Relaxed structures: MgCd3ZnTe5

In MgCd3ZnTe5, every Cd atom was replaced by Hg or Pb. Each began in the structure of MgCd3ZnTe5, and the atoms and the lattice relaxed within its symmetry.

MgPb3ZnTe5 (Cm), relaxed in PBEsol (Quantum ESPRESSO):
{"group": "Cm", "cell": {"a": 15.074, "b": 4.439, "c": 11.156, "beta": 123.39}, "sites": [["Mg", "2a", 0.3246, 0.5, 0.1732], ["Pb", "2a", 0.0255, 0, 0.9852], ["Pb", "2a", 0.227, 0, 0.7829], ["Pb", "2a", 0.4129, 0, 0.5666], ["Te", "2a", 0.0274, 0, 0.4672], ["Te", "2a", 0.1365, 0.5, 0.8798], ["Te", "2a", 0.2457, 0, 0.2461], ["Te", "2a", 0.2991, 0.5, 0.6265], ["Te", "2a", 0.4545, 0, 0.1178], ["Zn", "2a", 0.0968, 0.5, 0.4046]]}

MgHg3ZnTe5 (Cm), held on the lattice of MgCd3ZnTe5, relaxed in PBEsol (Quantum ESPRESSO):
{"group": "Cm", "cell": {"a": 14.992, "b": 4.521, "c": 11.092, "beta": 119.36}, "sites": [["Hg", "2a", 0.2988, 0.5, 0.1922], ["Hg", "2a", 0.4038, 0, 0.6024], ["Hg", "2a", 0.4968, 0.5, 0.9976], ["Mg", "2a", 0.1021, 0.5, 0.4086], ["Te", "2a", 0.0053, 0, 0.2573], ["Te", "2a", 0.1102, 0.5, 0.6656], ["Te", "2a", 0.1965, 0, 0.0346], ["Te", "2a", 0.2995, 0.5, 0.4463], ["Te", "2a", 0.3886, 0, 0.8463], ["Zn", "2a", 0.1982, 0, 0.799]]}
